Relaxed structures: ZnMnSiO5

In ZnMnSiO5, one Mn atom in 4 (site 1 of 2) was replaced by Fe, Ta or Re. All runs used one cell of 32 atoms, in which the atoms and the lattice relaxed.

ZnMnSiO5 (P-1), spin-polarized, not the ground state, relaxed in r2SCAN:
{"group": "P-1", "cell": {"a": 5.117, "b": 5.3, "c": 6.94, "alpha": 106.22, "beta": 106.31, "gamma": 102.31}, "sites": [["Mn", "1a", 0, 0, 0], ["Mn", "1b", 0, 0, 0.5], ["O", "2i", 0.0681, 0.6583, 0.8706], ["O", "2i", 0.1189, 0.9571, 0.2653], ["O", "2i", 0.2481, 0.7959, 0.5768], ["O", "2i", 0.3156, 0.342, 0.6519], ["O", "2i", 0.3704, 0.2027, 0.0522], ["Si", "2i", 0.3159, 0.6614, 0.7629], ["Zn", "2i", 0.295, 0.6702, 0.2683]]}

ZnMnSiO5 (P-1), spin-polarized, not the ground state, relaxed in PBEsol:
{"group": "P-1", "cell": {"a": 5.108, "b": 5.3, "c": 6.935, "alpha": 106.21, "beta": 106.44, "gamma": 102.39}, "sites": [["Mn", "1a", 0, 0, 0], ["Mn", "1b", 0, 0, 0.5], ["O", "2i", 0.0647, 0.6569, 0.872], ["O", "2i", 0.122, 0.9623, 0.2673], ["O", "2i", 0.2453, 0.7944, 0.5755], ["O", "2i", 0.3174, 0.3414, 0.6557], ["O", "2i", 0.3694, 0.1976, 0.0478], ["Si", "2i", 0.3151, 0.6621, 0.7646], ["Zn", "2i", 0.2949, 0.6727, 0.2693]]}

Fe substituting for Mn (site 1 of 2) in ZnMnSiO5 (P-1), 1 in 4, spin-polarized, not the ground state, relaxed in r2SCAN:
{"group": "P-1", "cell": {"a": 6.601, "b": 7.26, "c": 7.519, "alpha": 66.73, "beta": 87.59, "gamma": 89.79}, "sites": [["Fe", "1a", 0, 0, 0], ["Mn", "1h", 0.5, 0.5, 0.5], ["Mn", "2i", 0.2506, 0.7483, 0.7548], ["O", "2i", 0.0003, 0.3219, 0.326], ["O", "2i", 0.0807, 0.8343, 0.2893], ["O", "2i", 0.0942, 0.7895, 0.9502], ["O", "2i", 0.223, 0.0146, 0.5613], ["O", "2i", 0.2373, 0.3997, 0.5388], ["O", "2i", 0.2508, 0.1149, 0.9402], ["O", "2i", 0.2781, 0.4897, 0.9442], ["O", "2i", 0.4101, 0.7116, 0.5622], ["O", "2i", 0.437, 0.6536, 0.2318], ["O", "2i", 0.4997, 0.8246, 0.8409], ["Si", "2i", 0.0986, 0.2158, 0.5418], ["Si", "2i", 0.3936, 0.2897, 0.9494], ["Zn", "2i", 0.1495, 0.5767, 0.1997], ["Zn", "2i", 0.347, 0.9415, 0.3292]]}

Fe substituting for Mn (site 1 of 2) in ZnMnSiO5 (P-1), 1 in 4, spin-polarized, not the ground state, relaxed in PBEsol:
{"group": "P-1", "cell": {"a": 6.597, "b": 7.236, "c": 7.519, "alpha": 113.16, "beta": 92.33, "gamma": 90.02}, "sites": [["Fe", "1a", 0, 0, 0], ["Mn", "1h", 0.5, 0.5, 0.5], ["Mn", "2i", 0.2506, 0.7482, 0.2453], ["O", "2i", 0.0005, 0.6745, 0.3253], ["O", "2i", 0.0838, 0.8326, 0.711], ["O", "2i", 0.092, 0.7902, 0.0524], ["O", "2i", 0.2206, 0.0129, 0.439], ["O", "2i", 0.2385, 0.3994, 0.4574], ["O", "2i", 0.2495, 0.1157, 0.0629], ["O", "2i", 0.2801, 0.4916, 0.055], ["O", "2i", 0.4128, 0.7116, 0.4358], ["O", "2i", 0.4347, 0.653, 0.7668], ["O", "2i", 0.4983, 0.8279, 0.1589], ["Si", "2i", 0.0974, 0.2162, 0.4578], ["Si", "2i", 0.3948, 0.2901, 0.0513], ["Zn", "2i", 0.1482, 0.5795, 0.8021], ["Zn", "2i", 0.3478, 0.9404, 0.6692]]}

Ta substituting for Mn (site 1 of 2) in ZnMnSiO5 (P-1), 1 in 4, spin-polarized, not the ground state, relaxed in r2SCAN:
{"group": "P-1", "cell": {"a": 6.609, "b": 7.531, "c": 7.629, "alpha": 65.98, "beta": 86.75, "gamma": 89.81}, "sites": [["Mn", "1h", 0.5, 0.5, 0.5], ["Mn", "2i", 0.252, 0.744, 0.7471], ["O", "2i", 0.018, 0.3076, 0.3366], ["O", "2i", 0.0671, 0.8693, 0.2801], ["O", "2i", 0.1064, 0.7801, 0.9532], ["O", "2i", 0.2434, 0.0179, 0.5621], ["O", "2i", 0.2452, 0.3819, 0.5644], ["O", "2i", 0.2657, 0.4784, 0.935], ["O", "2i", 0.2684, 0.1183, 0.9343], ["O", "2i", 0.3987, 0.7114, 0.5476], ["O", "2i", 0.4236, 0.6299, 0.2323], ["O", "2i", 0.4876, 0.1913, 0.1587], ["Si", "2i", 0.116, 0.2096, 0.5467], ["Si", "2i", 0.3999, 0.2939, 0.9441], ["Ta", "1a", 0, 0, 0], ["Zn", "2i", 0.1664, 0.535, 0.1673], ["Zn", "2i", 0.3515, 0.9558, 0.3365]]}

Ta substituting for Mn (site 1 of 2) in ZnMnSiO5 (P-1), 1 in 4, spin-polarized, not the ground state, relaxed in PBEsol:
{"group": "P-1", "cell": {"a": 6.625, "b": 7.505, "c": 7.63, "alpha": 65.84, "beta": 86.94, "gamma": 89.92}, "sites": [["Mn", "1h", 0.5, 0.5, 0.5], ["Mn", "2i", 0.2526, 0.7442, 0.747], ["O", "2i", 0.0155, 0.3117, 0.3359], ["O", "2i", 0.0691, 0.8678, 0.2797], ["O", "2i", 0.1055, 0.7803, 0.9509], ["O", "2i", 0.2395, 0.0155, 0.5621], ["O", "2i", 0.2471, 0.3821, 0.5654], ["O", "2i", 0.2671, 0.1189, 0.9325], ["O", "2i", 0.2701, 0.4809, 0.9347], ["O", "2i", 0.4009, 0.7111, 0.5503], ["O", "2i", 0.421, 0.6314, 0.2335], ["O", "2i", 0.4894, 0.187, 0.1596], ["Si", "2i", 0.1148, 0.2103, 0.5469], ["Si", "2i", 0.4021, 0.2935, 0.9434], ["Ta", "1a", 0, 0, 0], ["Zn", "2i", 0.1677, 0.5356, 0.1663], ["Zn", "2i", 0.3491, 0.9544, 0.337]]}

Re substituting for Mn (site 1 of 2) in ZnMnSiO5 (P-1), 1 in 4, spin-polarized, not the ground state, relaxed in r2SCAN:
{"group": "P-1", "cell": {"a": 6.658, "b": 7.495, "c": 7.634, "alpha": 65.92, "beta": 86.0, "gamma": 89.76}, "sites": [["Mn", "1h", 0.5, 0.5, 0.5], ["Mn", "2i", 0.2508, 0.7463, 0.7473], ["O", "2i", 0.0235, 0.3054, 0.3386], ["O", "2i", 0.0677, 0.8729, 0.2769], ["O", "2i", 0.1058, 0.7846, 0.9624], ["O", "2i", 0.244, 0.3828, 0.5662], ["O", "2i", 0.2454, 0.0177, 0.5644], ["O", "2i", 0.2598, 0.1199, 0.9345], ["O", "2i", 0.2632, 0.4798, 0.939], ["O", "2i", 0.4004, 0.7111, 0.5479], ["O", "2i", 0.4285, 0.6325, 0.2316], ["O", "2i", 0.485, 0.1858, 0.1554], ["Re", "1a", 0, 0, 0], ["Si", "2i", 0.1174, 0.209, 0.5484], ["Si", "2i", 0.3949, 0.2945, 0.9457], ["Zn", "2i", 0.1722, 0.5356, 0.1748], ["Zn", "2i", 0.3482, 0.9529, 0.3369]]}

Re substituting for Mn (site 1 of 2) in ZnMnSiO5 (P-1), 1 in 4, spin-polarized, not the ground state, relaxed in PBEsol:
{"group": "P-1", "cell": {"a": 6.641, "b": 7.489, "c": 7.626, "alpha": 65.87, "beta": 86.23, "gamma": 89.82}, "sites": [["Mn", "1h", 0.5, 0.5, 0.5], ["Mn", "2i", 0.2514, 0.7468, 0.7469], ["O", "2i", 0.0198, 0.3075, 0.338], ["O", "2i", 0.0699, 0.8732, 0.2758], ["O", "2i", 0.1045, 0.7852, 0.9607], ["O", "2i", 0.2437, 0.0167, 0.564], ["O", "2i", 0.2446, 0.3834, 0.5674], ["O", "2i", 0.2613, 0.1194, 0.9332], ["O", "2i", 0.2647, 0.4812, 0.9384], ["O", "2i", 0.4014, 0.7109, 0.5497], ["O", "2i", 0.4251, 0.6327, 0.2324], ["O", "2i", 0.4879, 0.1846, 0.157], ["Re", "1a", 0, 0, 0], ["Si", "2i", 0.1161, 0.2094, 0.549], ["Si", "2i", 0.3969, 0.2944, 0.9452], ["Zn", "2i", 0.1717, 0.5351, 0.1732], ["Zn", "2i", 0.3486, 0.9525, 0.337]]}
